Relaxed structures: Nb5WC2N4

One point defect at a time was put into Nb5WC2N4: C vacancy (next to 6 Nb); Nb vacancy (site 4 of 5). The perfect cell has 48 atoms. Its lattice was held, and the atoms relaxed.

Nb5WC2N4 (P3m1), relaxed in r2SCAN+D3(BJ)-ATM:
{"group": "P3m1", "cell": {"a": 2.954, "c": 17.203}, "sites": [["C", "1c", "2/3", "1/3", 0.166], ["C", "1c", "2/3", "1/3", 0.8382], ["N", "1c", "2/3", "1/3", 0.3352], ["N", "1c", "2/3", "1/3", 0.5003], ["N", "1c", "2/3", "1/3", 0.6657], ["N", "1c", "2/3", "1/3", 0.9949], ["Nb", "1a", 0, 0, 0.084], ["Nb", "1a", 0, 0, 0.2491], ["Nb", "1a", 0, 0, 0.4167], ["Nb", "1a", 0, 0, 0.5833], ["Nb", "1a", 0, 0, 0.7507], ["W", "1a", 0, 0, 0.9159]]}

A neutral C vacancy (next to 6 Nb) in Nb5WC2N4 (P3m1), 48-atom cell, relaxed in r2SCAN:
{"group": "P3m1", "cell": {"a": 5.923, "c": 17.221}, "sites": [["C", "1a", 0, 0, 0.8381], ["C", "3d", 0.0025, 0.5012, 0.1658], ["C", "3d", 0.5001, 0.0002, 0.8384], ["N", "1a", 0, 0, 0.3352], ["N", "1a", 0, 0, 0.5004], ["N", "1a", 0, 0, 0.6656], ["N", "1a", 0, 0, 0.9952], ["N", "3d", 0.0016, 0.5008, 0.9954], ["N", "3d", 0.0024, 0.5012, 0.3349], ["N", "3d", 0.5, 0.0001, 0.5002], ["N", "3d", 0.5001, 0.0002, 0.6656], ["Nb", "1c", "2/3", "1/3", 0.0835], ["Nb", "1c", "2/3", "1/3", 0.249], ["Nb", "1c", "2/3", "1/3", 0.4173], ["Nb", "1c", "2/3", "1/3", 0.5835], ["Nb", "1c", "2/3", "1/3", 0.7505], ["Nb", "3d", 0.1664, 0.3329, 0.4171], ["Nb", "3d", 0.1666, 0.3333, 0.5835], ["Nb", "3d", 0.1667, 0.3333, 0.7505], ["Nb", "3d", 0.1682, 0.3364, 0.2508], ["Nb", "3d", 0.1682, 0.3365, 0.0821], ["W", "1c", "2/3", "1/3", 0.9155], ["W", "3d", 0.1664, 0.3328, 0.9157]]}

A neutral C vacancy (next to 6 Nb) in Nb5WC2N4 (P3m1), 48-atom cell, relaxed in PBEsol:
{"group": "P3m1", "cell": {"a": 5.886, "c": 17.117}, "sites": [["C", "1a", 0, 0, 0.8375], ["C", "3d", 0.0028, 0.5014, 0.166], ["C", "3d", 0.5001, 0.0002, 0.8378], ["N", "1a", 0, 0, 0.3351], ["N", "1a", 0, 0, 0.5004], ["N", "1a", 0, 0, 0.6656], ["N", "1a", 0, 0, 0.9957], ["N", "3d", 0.0017, 0.5009, 0.9959], ["N", "3d", 0.0026, 0.5013, 0.3349], ["N", "3d", 0.5001, 0.0002, 0.5002], ["N", "3d", 0.5001, 0.0003, 0.6656], ["Nb", "1c", "2/3", "1/3", 0.0833], ["Nb", "1c", "2/3", "1/3", 0.2493], ["Nb", "1c", "2/3", "1/3", 0.4173], ["Nb", "1c", "2/3", "1/3", 0.5835], ["Nb", "1c", "2/3", "1/3", 0.7503], ["Nb", "3d", 0.1664, 0.3329, 0.4171], ["Nb", "3d", 0.1666, 0.3333, 0.5835], ["Nb", "3d", 0.1667, 0.3333, 0.7503], ["Nb", "3d", 0.1678, 0.3356, 0.2509], ["Nb", "3d", 0.1679, 0.3359, 0.0821], ["W", "1c", "2/3", "1/3", 0.9157], ["W", "3d", 0.1664, 0.3329, 0.9159]]}

A neutral C vacancy (next to 6 Nb) in Nb5WC2N4 (P3m1), 48-atom cell, relaxed in r2SCAN+D3(BJ)-ATM:
{"group": "P3m1", "cell": {"a": 5.909, "c": 17.203}, "sites": [["C", "1a", 0, 0, 0.838], ["C", "3d", 0.0024, 0.5012, 0.1659], ["C", "3d", 0.5001, 0.0002, 0.8383], ["N", "1a", 0, 0, 0.3353], ["N", "1a", 0, 0, 0.5004], ["N", "1a", 0, 0, 0.6656], ["N", "1a", 0, 0, 0.9952], ["N", "3d", 0.0016, 0.5008, 0.9955], ["N", "3d", 0.0024, 0.5012, 0.3349], ["N", "3d", 0.5, 0.0001, 0.5002], ["N", "3d", 0.5001, 0.0002, 0.6656], ["Nb", "1c", "2/3", "1/3", 0.0835], ["Nb", "1c", "2/3", "1/3", 0.249], ["Nb", "1c", "2/3", "1/3", 0.4173], ["Nb", "1c", "2/3", "1/3", 0.5835], ["Nb", "1c", "2/3", "1/3", 0.7505], ["Nb", "3d", 0.1664, 0.3329, 0.4171], ["Nb", "3d", 0.1666, 0.3333, 0.5835], ["Nb", "3d", 0.1667, 0.3333, 0.7505], ["Nb", "3d", 0.168, 0.3361, 0.2508], ["Nb", "3d", 0.1681, 0.3362, 0.0821], ["W", "1c", "2/3", "1/3", 0.9155], ["W", "3d", 0.1664, 0.3329, 0.9157]]}

A neutral Nb vacancy (site 4 of 5) in Nb5WC2N4 (P3m1), 48-atom cell, relaxed in r2SCAN:
{"group": "P3m1", "cell": {"a": 5.923, "c": 17.221}, "sites": [["C", "1a", 0, 0, 0.1683], ["C", "1a", 0, 0, 0.8383], ["C", "3d", 0.0235, 0.5118, 0.1648], ["C", "3d", 0.5006, 0.0011, 0.839], ["N", "1a", 0, 0, 0.3335], ["N", "1a", 0, 0, 0.5005], ["N", "1a", 0, 0, 0.6655], ["N", "1a", 0, 0, 0.994], ["N", "3d", 0.0185, 0.5093, 0.3363], ["N", "3d", 0.5004, 0.0008, 0.9966], ["N", "3d", 0.5005, 0.0009, 0.665], ["N", "3d", 0.5006, 0.0012, 0.4987], ["Nb", "1c", "2/3", "1/3", 0.0944], ["Nb", "1c", "2/3", "1/3", 0.4085], ["Nb", "1c", "2/3", "1/3", 0.5811], ["Nb", "1c", "2/3", "1/3", 0.7507], ["Nb", "3d", 0.1662, 0.3324, 0.0845], ["Nb", "3d", 0.1665, 0.333, 0.5824], ["Nb", "3d", 0.1667, 0.3334, 0.7506], ["Nb", "3d", 0.1677, 0.3354, 0.4158], ["Nb", "3d", 0.1736, 0.3473, 0.2491], ["W", "1c", "2/3", "1/3", 0.9181], ["W", "3d", 0.1667, 0.3334, 0.9165]]}

A neutral Nb vacancy (site 4 of 5) in Nb5WC2N4 (P3m1), 48-atom cell, relaxed in PBEsol:
{"group": "P3m1", "cell": {"a": 5.886, "c": 17.117}, "sites": [["C", "1a", 0, 0, 0.1681], ["C", "1a", 0, 0, 0.8378], ["C", "3d", 0.0242, 0.5121, 0.1649], ["C", "3d", 0.5006, 0.0012, 0.8384], ["N", "1a", 0, 0, 0.3338], ["N", "1a", 0, 0, 0.5007], ["N", "1a", 0, 0, 0.6655], ["N", "1a", 0, 0, 0.9941], ["N", "3d", 0.0183, 0.5092, 0.3365], ["N", "3d", 0.5005, 0.0009, 0.6651], ["N", "3d", 0.5006, 0.0012, 0.9969], ["N", "3d", 0.5007, 0.0014, 0.4988], ["Nb", "1c", "2/3", "1/3", 0.094], ["Nb", "1c", "2/3", "1/3", 0.4088], ["Nb", "1c", "2/3", "1/3", 0.5811], ["Nb", "1c", "2/3", "1/3", 0.7504], ["Nb", "3d", 0.1662, 0.3323, 0.0842], ["Nb", "3d", 0.1665, 0.3331, 0.5824], ["Nb", "3d", 0.1667, 0.3334, 0.7503], ["Nb", "3d", 0.1677, 0.3353, 0.4159], ["Nb", "3d", 0.173, 0.346, 0.2494], ["W", "1c", "2/3", "1/3", 0.9183], ["W", "3d", 0.1667, 0.3334, 0.9166]]}

A neutral Nb vacancy (site 4 of 5) in Nb5WC2N4 (P3m1), 48-atom cell, relaxed in r2SCAN+D3(BJ)-ATM:
{"group": "P3m1", "cell": {"a": 5.909, "c": 17.203}, "sites": [["C", "1a", 0, 0, 0.1683], ["C", "1a", 0, 0, 0.8383], ["C", "3d", 0.0231, 0.5116, 0.1649], ["C", "3d", 0.5006, 0.0011, 0.8389], ["N", "1a", 0, 0, 0.3335], ["N", "1a", 0, 0, 0.5005], ["N", "1a", 0, 0, 0.6655], ["N", "1a", 0, 0, 0.994], ["N", "3d", 0.0181, 0.509, 0.3362], ["N", "3d", 0.5004, 0.0009, 0.9967], ["N", "3d", 0.5005, 0.0009, 0.665], ["N", "3d", 0.5006, 0.0012, 0.4987], ["Nb", "1c", "2/3", "1/3", 0.0944], ["Nb", "1c", "2/3", "1/3", 0.4085], ["Nb", "1c", "2/3", "1/3", 0.5811], ["Nb", "1c", "2/3", "1/3", 0.7506], ["Nb", "3d", 0.1662, 0.3324, 0.0845], ["Nb", "3d", 0.1665, 0.333, 0.5824], ["Nb", "3d", 0.1667, 0.3334, 0.7506], ["Nb", "3d", 0.1677, 0.3354, 0.4158], ["Nb", "3d", 0.1735, 0.347, 0.2491], ["W", "1c", "2/3", "1/3", 0.9181], ["W", "3d", 0.1667, 0.3334, 0.9165]]}
